Relaxed structures: NiSi

The amount of Ge in NiSi was varied, by putting it in place of one Si atom in cells of 32, 16 and 8 atoms. In each cell the atoms and the lattice relaxed.

Ge substituting for Si in NiSi (P213), 6.25% Ge, relaxed in PBEsol (VASP):
{"group": "R3", "cell": {"a": 12.662, "c": 7.783}, "sites": [["Ge", "3a", 0, 0, 0.9046], ["Ni", "3a", 0, 0, 0.5958], ["Ni", "9b", 0.0015, 0.501, 0.6011], ["Ni", "9b", 0.0154, 0.6326, 0.133], ["Ni", "9b", 0.016, 0.1359, 0.1388], ["Ni", "9b", 0.0334, 0.216, 0.4665], ["Ni", "9b", 0.1801, 0.4617, 0.4634], ["Si", "9b", 0, 0.5006, 0.9029], ["Si", "9b", 0.0512, 0.3527, 0.6981], ["Si", "9b", 0.052, 0.8524, 0.6968], ["Si", "9b", 0.1355, 0.1162, 0.3656], ["Si", "9b", 0.1473, 0.6998, 0.7003]]}

Ge substituting for Si in NiSi (P213), 12.5% Ge, relaxed in PBEsol (VASP):
{"group": "R3", "cell": {"a": 6.344, "c": 15.633}, "sites": [["Ge", "3a", 0, 0, 0.0772], ["Ni", "3a", 0, 0, 0.4252], ["Ni", "3a", 0, 0, 0.9235], ["Ni", "9b", 0.0261, 0.2571, 0.6908], ["Ni", "9b", 0.0308, 0.2716, 0.1936], ["Si", "3a", 0, 0, 0.5761], ["Si", "9b", 0.1027, 0.7058, 0.4747], ["Si", "9b", 0.1048, 0.7054, 0.9736]]}

Ge substituting for Si in NiSi (P213), 25% Ge, relaxed in PBEsol (VASP):
{"group": "R3", "cell": {"a": 6.363, "c": 7.899}, "sites": [["Ge", "3a", 0, 0, 0.1525], ["Ni", "3a", 0, 0, 0.8466], ["Ni", "9b", 0.0963, 0.6909, 0.0524], ["Si", "9b", 0.0402, 0.2674, 0.6146]]}

Ge substituting for Si in NiSi (P213), 25% Ge, relaxed in LAK (VASP):
{"group": "R3", "cell": {"a": 6.424, "c": 7.98}, "sites": [["Ge", "3a", 0, 0, 0.1517], ["Ni", "3a", 0, 0, 0.8486], ["Ni", "9b", 0.0949, 0.6888, 0.0518], ["Si", "9b", 0.0391, 0.2651, 0.6148]]}
